Orthorhombic Sr8Sn6SiGe from first principles

Sr8Sn6SiGe was derived from Sr4Ga3Si (Pmm2) by replacing Ga by Sn, then replacing 50% of the Si by Ge in an ordered pattern.

r2SCAN: meta-GGA DFT (VASP), gave the structure
PBEsol: plane-wave DFT (GPAW), relaxed for itself
MACE-MPA-0: machine-learned potential, relaxed for itself

Computing times, on virtual CPUs of a shared Intel Xeon server
Method | k-points | One run
r2SCAN (VASP) | 5×5×5 | not given
r2SCAN (GPAW) | 5×5×5 | 80 min on 8 CPUs
PBEsol (GPAW) | 5×5×5 | 9.6 min on 8 CPUs
MACE-MPA-0 | n/a | under 1 s on 1 CPU
One run is the wall time to compute the 16-atom cell from scratch, at fixed geometry with those k-points, plus any analysis of its bands, orbitals and charges, which differs between methods.

The density of states is a broadened average over interpolated bands, and can be 20% or more from the value at the Fermi level itself.

The crystal is orthorhombic (Fmm2). Its primitive cell in extended XYZ format, in Å:
16
Lattice="0 5.0289 4.4411 0 -5.0289 4.4411 11.9253 0 -4.4411" pbc="T T T"
Ge 0.74 -2.514 2.221
Si 0.79 2.514 2.221
Sn 8.588 0 0
Sn 8.588 0 4.441
Sn 2.48 -2.514 4.47
Sn 2.48 2.514 4.412
Sn 6.673 0.003 -2.221
Sn 6.673 -0.003 2.221
Sr 0.07 0 0
Sr 0.07 0 4.441
Sr 5.98 2.514 0.005
Sr 5.98 -2.514 -0.005
Sr 3.204 0.016 6.662
Sr 3.204 -0.016 2.221
Sr 9.363 -2.514 2.221
Sr 9.339 2.514 2.221

Formation energy (eV/atom): r2SCAN gives −0.738, PBEsol gives −0.671, MACE-MPA-0 gives −0.643
Volume per atom (Å³): r2SCAN gives 33.29, PBEsol gives 32.15, MACE-MPA-0 gives 33.39
Bulk modulus (GPa): MACE-MPA-0 gives 35
Density of states within 0.4 eV of E_F (states/eV per atom): r2SCAN gives 0.40, PBEsol gives 0.47

It has no band gap in r2SCAN, and the states at the Fermi level are mainly Sr d and Sn p.

At 0 K, MACE-MPA-0 finds no imaginary vibration in a supercell of 64 atoms.